Relaxed structures: MgSc6SnN8

In MgSc6SnN8, one N atom in 16 (next to 1 Mg and 3 Sc) was replaced by C, Si or S. All runs used one cell of 32 atoms, in which the atoms and the lattice relaxed.

MgSc6SnN8 (P-42m), relaxed in r2SCAN:
{"group": "P-42m", "cell": {"a": 4.879, "c": 9.679}, "sites": [["Mg", "1a", 0, 0, 0], ["N", "4n", 0.2486, 0.2486, 0.6226], ["N", "4n", 0.2539, 0.2539, 0.1282], ["Sc", "1b", 0.5, 0.5, 0.5], ["Sc", "1d", 0.5, 0.5, 0], ["Sc", "4m", 0, 0.5, 0.2438], ["Sn", "1c", 0, 0, 0.5]]}

MgSc6SnN8 (P-42m), relaxed in PBEsol:
{"group": "P-42m", "cell": {"a": 4.859, "c": 9.62}, "sites": [["Mg", "1a", 0, 0, 0], ["N", "4n", 0.2495, 0.2495, 0.6232], ["N", "4n", 0.2546, 0.2546, 0.1285], ["Sc", "1b", 0.5, 0.5, 0.5], ["Sc", "1d", 0.5, 0.5, 0], ["Sc", "4m", 0, 0.5, 0.244], ["Sn", "1c", 0, 0, 0.5]]}

C substituting for N (next to 1 Mg and 3 Sc) in MgSc6SnN8 (P-42m), 1 in 16, spin-polarized, relaxed in r2SCAN:
32
Lattice="-4.9053 4.9053 -0.0155 -4.909 -4.909 0 4.9223 -0.0134 9.6608" pbc="T T T"
Sc -7.348 2.439 -0.013
C -3.715 -1.194 1.228
N -1.23 1.23 1.233
N -6.17 1.261 1.22
N -3.646 3.646 1.224
Sc -7.347 -0.016 2.337
Sc -4.893 2.438 2.337
Sc -4.941 -2.526 2.391
Sc -2.383 0.032 2.391
N -6.128 -1.232 3.646
N -3.677 1.219 3.646
N -3.671 -3.727 3.661
N -1.182 -1.238 3.661
Sc -2.438 -2.471 4.821
Sn -4.9 -0.009 4.814
Sc -2.448 2.448 4.834
Sn 0.022 -0.022 4.852
N -1.208 -3.701 6.018
N -3.679 -1.23 5.983
N 1.234 -1.234 6.04
N -1.211 1.211 6.002
Sc 0.01 -2.468 7.311
Sc -2.454 -0.013 7.275
Sc 2.468 -0.01 7.311
Sc 0.013 2.454 7.275
N -1.261 -1.257 8.388
N -3.646 1.227 8.406
N 1.257 1.261 8.388
N -1.227 3.646 8.406
Sc -2.433 -2.476 9.646
Mg -4.877 -0.032 9.64
Mg -0.054 0.054 9.597

C substituting for N (next to 1 Mg and 3 Sc) in MgSc6SnN8 (P-42m), 1 in 16, spin-polarized, relaxed in PBEsol:
32
Lattice="-4.8893 4.8893 -0.0123 -4.8895 -4.8895 0 4.9016 -0.0121 9.5864" pbc="T T T"
Sc -7.317 2.428 -0.013
C -3.693 -1.196 1.216
N -1.231 1.231 1.227
N -6.152 1.263 1.22
N -3.631 3.631 1.221
Sc -7.323 -0.012 2.325
Sc -4.877 2.433 2.325
Sc -4.921 -2.508 2.37
Sc -2.382 0.032 2.37
N -3.653 -3.703 3.625
N -6.112 -1.228 3.616
N -1.187 -1.237 3.625
N -3.662 1.223 3.616
Sc -2.43 -2.46 4.785
Sn -4.885 -0.004 4.78
Sn 0.019 -0.019 4.813
Sc -2.442 2.442 4.801
N -3.662 -1.227 5.944
N -1.21 -3.68 5.979
N 1.231 -1.231 5.999
N -1.212 1.212 5.964
Sc -2.447 -0.011 7.219
Sc 0.011 2.447 7.219
Sc 0.009 -2.457 7.255
Sc 2.457 -0.009 7.255
N -1.26 -1.254 8.326
N -3.633 1.227 8.337
N 1.254 1.26 8.326
N -1.227 3.633 8.337
Mg -0.058 0.058 9.532
Sc -2.427 -2.462 9.576
Mg -4.861 -0.028 9.569

Si substituting for N (next to 1 Mg and 3 Sc) in MgSc6SnN8 (P-42m), 1 in 16, spin-polarized, relaxed in r2SCAN:
32
Lattice="-4.952 4.952 -0.0636 -4.9832 -4.9832 0 5.03 -0.0468 9.7305" pbc="T T T"
Mg -4.921 4.921 -0.05
Sc -2.447 2.447 -0.025
N -6.265 1.281 1.147
N -3.648 3.648 1.191
Si -3.985 -0.998 1.263
N -1.209 1.209 1.276
Sc -7.379 -0.1 2.284
Sc -4.884 2.395 2.284
Sc -5.089 -2.754 2.643
Sc -2.229 0.106 2.643
N -3.643 -3.905 3.728
N -6.244 -1.3 3.718
N -1.079 -1.34 3.728
N -3.683 1.261 3.718
Sc -2.411 -2.573 4.823
Sn -4.937 -0.046 4.783
Sn 0.1 -0.1 4.934
Sc -2.47 2.47 4.934
N -3.693 -1.29 5.898
N -1.177 1.177 6.009
N -1.19 -3.793 6.066
N 1.269 -1.269 6.187
Sc -2.499 -0.083 7.206
Sc 0.083 2.499 7.206
Sc 0.018 -2.545 7.372
Sc 2.545 -0.018 7.372
N -1.333 -1.32 8.336
N 1.32 1.333 8.336
N -3.645 1.168 8.382
N -1.168 3.645 8.382
Mg -0.199 0.199 9.293
Sc -2.362 2.362 9.542

Si substituting for N (next to 1 Mg and 3 Sc) in MgSc6SnN8 (P-42m), 1 in 16, spin-polarized, relaxed in PBEsol:
32
Lattice="-4.9373 4.9373 -0.0436 -4.9533 -4.9533 0 4.9883 -0.035 9.6625" pbc="T T T"
Sc -2.452 2.452 -0.008
Mg -4.913 4.913 -0.028
Si -3.91 -1.043 1.23
N -6.221 1.268 1.16
N -3.648 3.648 1.204
N -1.229 1.229 1.27
Sc -7.364 -0.072 2.291
Sc -4.882 2.411 2.291
Sc -5.084 -2.714 2.656
Sc -2.239 0.131 2.656
N -3.631 -3.86 3.698
N -6.247 -1.275 3.707
N -1.093 -1.322 3.698
N -3.679 1.294 3.707
Sc -2.408 -2.545 4.794
Sn -4.933 -0.02 4.757
Sn 0.085 -0.085 4.908
Sc -2.478 2.478 4.933
N -3.681 -1.273 5.859
N -1.197 -3.756 6.033
N -1.187 1.187 5.993
N 1.251 -1.251 6.163
Sc -2.5 -0.076 7.16
Sc 0.076 2.5 7.16
Sc 0.007 -2.523 7.331
Sc 2.523 -0.007 7.331
N -1.343 -1.307 8.295
N -3.641 1.168 8.321
N 1.307 1.343 8.295
N -1.168 3.641 8.321
Mg -0.208 0.208 9.231
Sc -2.333 2.333 9.443

S substituting for N (next to 1 Mg and 3 Sc) in MgSc6SnN8 (P-42m), 1 in 16, relaxed in r2SCAN:
32
Lattice="-4.9245 4.9245 0.0181 -4.9607 -4.9607 0 4.9247 0.036 9.7441" pbc="T T T"
Sc -2.451 2.451 0.014
S -3.787 -1.174 1.221
N -6.202 1.241 1.209
N -1.225 1.225 1.277
N -3.649 3.649 1.273
Sc -7.387 -0.039 2.38
Sc -4.922 2.427 2.38
Sc -5.094 -2.675 2.627
Sc -2.285 0.133 2.627
N -3.646 -3.779 3.705
N -6.214 -1.256 3.743
N -1.182 -1.314 3.705
N -3.704 1.253 3.743
Sc -2.455 -2.506 4.876
Sn -4.983 0.022 4.872
Sn -0.04 0.04 4.897
Sc -2.483 2.483 4.952
N -3.732 -1.229 5.993
N -1.251 -3.71 6.11
N 1.178 -1.178 6.106
N -1.253 1.253 6.17
Sc -2.531 -0.027 7.316
Sc 0.027 2.531 7.316
Sc -0.039 -2.451 7.365
Sc 2.451 0.039 7.365
N -1.33 -1.251 8.461
N -3.702 1.229 8.472
N 1.251 1.33 8.461
N -1.229 3.702 8.472
Mg -0.195 0.195 9.501
Sc -2.363 2.363 9.588
Mg 0.021 4.94 9.76

S substituting for N (next to 1 Mg and 3 Sc) in MgSc6SnN8 (P-42m), 1 in 16, relaxed in PBEsol:
32
Lattice="-4.9063 4.9063 0.0167 -4.9411 -4.9411 0 4.9071 0.034 9.6767" pbc="T T T"
Sc -2.444 2.444 0.015
Mg -4.882 4.882 0.016
S -3.778 -1.163 1.207
N -6.184 1.243 1.21
N -1.222 1.222 1.27
N -3.632 3.632 1.268
Sc -7.359 -0.04 2.368
Sc -4.901 2.417 2.368
Sc -5.069 -2.662 2.603
Sc -2.279 0.128 2.603
N -3.637 -3.767 3.68
N -6.197 -1.27 3.709
N -1.174 -1.305 3.68
N -3.671 1.256 3.709
Sc -2.444 -2.497 4.84
Sn -4.97 0.029 4.828
Sn -0.027 0.027 4.878
Sc -2.473 2.473 4.923
N -3.716 -1.225 5.946
N -1.253 -3.688 6.078
N 1.185 -1.185 6.083
N -1.247 1.247 6.124
Sc -0.039 -2.445 7.319
Sc -2.524 -0.029 7.257
Sc 2.445 0.039 7.319
Sc 0.029 2.524 7.257
N -1.333 -1.252 8.397
N -3.682 1.224 8.41
N 1.252 1.333 8.397
N -1.224 3.682 8.41
Mg -0.205 0.205 9.42
Sc -2.354 2.354 9.522
